Crystal record: Mg4SSeTe2 (C2/m)

Mg4SSeTe2 was derived from Pb4SSeTe2 (C2/m; itself made from Pb2STe by substitution) by replacing Pb by Mg.

Structure relaxed by r2SCAN in the program VASP. Relaxed separately: PBEsol (VASP) and the machine-learned potential SevenNet-0.

Computing times, on virtual CPUs of a shared Intel Xeon server
Method | k-points | One run
r2SCAN (VASP) | 11×11×6 | 7.2 min on 16 CPUs
PBEsol (VASP) | 11×11×6 | 3.4 min on 4 CPUs
SevenNet-0 | n/a | under 1 s on 1 CPU
One run is the wall time to compute the 8-atom cell from scratch, at fixed geometry with those k-points, plus any analysis of its bands, orbitals and charges, which differs between methods.

Spin-orbit coupling is left out of the properties listed below, though the crystal holds Te. The formation energy's elemental references include the S8 molecule.

Property | r2SCAN | PBEsol | SevenNet-0
Band gap (eV) | 0.96 | 0.39 | n/a
Formation energy (eV/atom) | −1.213 | −1.046 | −1.021
Volume per atom (Å³) | 22.51 | 22.18 | 23.07
Bulk modulus (GPa) | n/a | n/a | 56
Harmonic-mean hole mass (m_e) | 0.34 | n/a | n/a

In r2SCAN the gap is indirect; the valence edge is mainly Te p; the conduction edge is mainly Mg s.

At 0 K, SevenNet-0 finds no imaginary vibration in a supercell of 64 atoms.

The crystal is monoclinic (C2/m). Its primitive cell in extended XYZ format, in Å:
8
Lattice="6.629 -1.995 -0.0013 6.629 1.995 -0.0013 -1.2057 0 6.8071" pbc="T T T"
S 6.026 0 3.402
Se 0 0 0
Te 9.626 0 1.705
Te 2.426 0 5.1
Mg 1.039 0 2.58
Mg 4.931 0 0.932
Mg 7.121 0 5.872
Mg 11.013 0 4.224